Crystal record: Ir6SnGe (P42/mcm)

This crystal was built from Ir3Ge (I4/mcm) by replacing 50% of the Ge by Sn in an ordered pattern, then rearranging the Sn and Ge atoms into a pattern of space group P42/mcm.

We optimised the atoms and lattice with plane-wave r2SCAN in VASP, keeping the symmetry. We then ran LDA (VASP) on the result. For comparison we relaxed it with PBEsol (GPAW).

Computing times, on virtual CPUs of a shared Intel Xeon server
Method | k-points | One run
r2SCAN (VASP) | 6×6×4 | not given
r2SCAN (GPAW) | 6×6×4 | 4.8 min on 8 CPUs
PBEsol (GPAW) | 6×6×4 | 2.1 min on 8 CPUs
LDA (VASP) | 6×6×4 | not given
MS1 (VASP) | 6×6×4 | not given
One run is the wall time to compute the 16-atom cell from scratch, at fixed geometry with those k-points, plus any analysis of its bands, orbitals and charges, which differs between methods.

The density of states is a broadened average over interpolated bands, and can be 20% or more from the value at the Fermi level itself. The k-mesh alone can make changes of about 3% in the density of states, so its trend here is hardly resolved.

Method | Formation energy (eV/atom) | Volume per atom (Å³) | Density of states within 0.4 eV of E_F (states/eV per atom)
r2SCAN | 0.012 | 15.06 | 0.63
PBEsol | 0.015 | 14.80 | 0.69
LDA | n/a | n/a | 0.72

It has no band gap in r2SCAN, and the states at the Fermi level are mainly Ir d.

The machine-learned potential SevenNet-l3i5 relaxes the crystal into a higher symmetry, or very nearly so. In r2SCAN another ordering, of space group P4/nbm, lies 24 meV/atom lower.

The crystal is tetragonal (P42/mcm). Its primitive cell in extended XYZ format, in Å:
16
Lattice="-5.3651 0 0 0 5.3651 0 0 0 -8.3726" pbc="T T T"
Sn 0 2.683 -6.279
Sn 0 2.683 -2.093
Ge -2.683 0 -2.093
Ge -2.683 0 -6.279
Ir 0 0 -6.279
Ir -2.683 2.683 -2.093
Ir 0 0 -2.093
Ir -2.683 2.683 -6.279
Ir -1.676 1.006 -4.186
Ir -4.293 3.755 0
Ir -1.073 1.61 0
Ir -3.689 4.359 -4.186
Ir -3.689 1.006 0
Ir -1.073 3.755 -4.186
Ir -4.293 1.61 -4.186
Ir -1.676 4.359 0